Y2RuNi (P4/mmm)

The starting structure is a calculated one from the Open Quantum Materials Database.

How was it computed?
Structure relaxed by PBEsol in our DFT code. Also run on that structure: the hybrid HSE06 (our DFT code) and r2SCAN (VASP). Relaxed separately: the machine-learned potential SevenNet-0.

Computing times, on virtual CPUs of a shared AMD EPYC server
Method | k-points | One run
PBEsol (our DFT code) | 11×11×6 | 15 s on 1 CPU
v2-sregTM (VASP) | 11×11×6 | not given
r2SCAN (VASP) | 11×11×6 | not given
HSE06 (our DFT code) | 10×10×6 | 65 s on 4 CPUs
SevenNet-0 | n/a | under 1 s on 1 CPU
PBEsol+DMFT (w2dynamics) | 10×10×6 | not given
One run is the wall time to compute the 4-atom cell from scratch, at fixed geometry with those k-points, plus any analysis of its bands, orbitals and charges, which differs between methods. DMFT's k-points and times are for primitive cells, which can have fewer atoms, and one run covers its bands and all the iterations of its loop.

The properties listed below are for a state with no moment on Ni. The Fermi velocity is from interpolated bands, which at times puts it 10 to 20% too low. HSE06 tends to make a metal's bands too wide and its moments too large, so a GGA is often nearer to measurement. The density of states is a broadened average over interpolated bands, and can be 20% or more from the value at the Fermi level itself.

Where are the atoms?
data_Y2RuNi
_symmetry_space_group_name_H-M 'P4/mmm'
_symmetry_Int_Tables_number 123
_cell_length_a 3.366
_cell_length_b 3.366
_cell_length_c 6.62
_cell_angle_alpha 90
_cell_angle_beta 90
_cell_angle_gamma 90
loop_
_atom_site_label
_atom_site_fract_x
_atom_site_fract_y
_atom_site_fract_z
Ni1 0.5 0.5 0
Y1 0 0 0.2506
Ru1 0.5 0.5 0.5

What is known of its stability?
At 0 K, PBEsol finds no imaginary vibration at the zone centre.

What does the calculation predict?
Property | Method and value
Formation energy (eV/atom) | PBEsol gives −0.338, SevenNet-0 gives −0.373
Volume per atom (Å³) | PBEsol gives 18.75, SevenNet-0 gives 19.80
Bulk modulus (GPa) | PBEsol gives 108, SevenNet-0 gives 106
Density of states at E_F (states/eV per atom) | PBEsol gives 0.49, HSE06 gives 0.34, r2SCAN gives 0.44
Shear modulus (GPa) | PBEsol gives 48, SevenNet-0 gives 25
Debye temperature from elasticity (K) | PBEsol gives 316, SevenNet-0 gives 233
Highest phonon at Γ (cm⁻¹) | PBEsol gives 223, SevenNet-0 gives 212
Mean Fermi velocity (10⁵ m/s) | PBEsol gives 4.1, HSE06 gives 4.6, r2SCAN gives 4.5

It has no band gap in PBEsol. It has none in HSE06 either. With 15×15×8 k-points in place of 11×11×6, PBEsol gives a density of states at E_F of 0.42 states/eV per atom and a mean Fermi velocity of 3.7 × 10⁵ m/s. Dynamical mean-field theory (PBEsol+DMFT in w2dynamics; U = 8.5 eV and J = 0.93 eV on Ni d; U = 4.7 eV and J = 0.62 eV on Ru d) describes the paramagnet at 600 K. Such results depend on U and J. The paramagnet is a Fermi liquid. It has a mass enhancement of 1.2 and no large unscreened d moment.